Relaxed structures: NbS2

Sheets with different numbers of (0001) layers were taken from layered NbS2, stacked as in the bulk. Each sheet stands free in vacuum, and its atoms and in-plane lattice relaxed.

A sheet of NbS2 (P63/mmc), 4 layers, relaxed in PBE+D3(BJ) (VASP):
12
Lattice="3.3005 0 0 -1.6502 2.8583 0 0 0 33.3566" pbc="T T F"
S 0 1.906 6.402
Nb 0 0 7.983
S 0 1.906 9.539
S 1.65 0.953 12.213
Nb 0 0 13.779
S 1.65 0.953 15.343
S 0 1.906 18.014
Nb 0 0 19.578
S 0 1.906 21.143
S 1.65 0.953 23.818
Nb 0 0 25.374
S 1.65 0.953 26.955
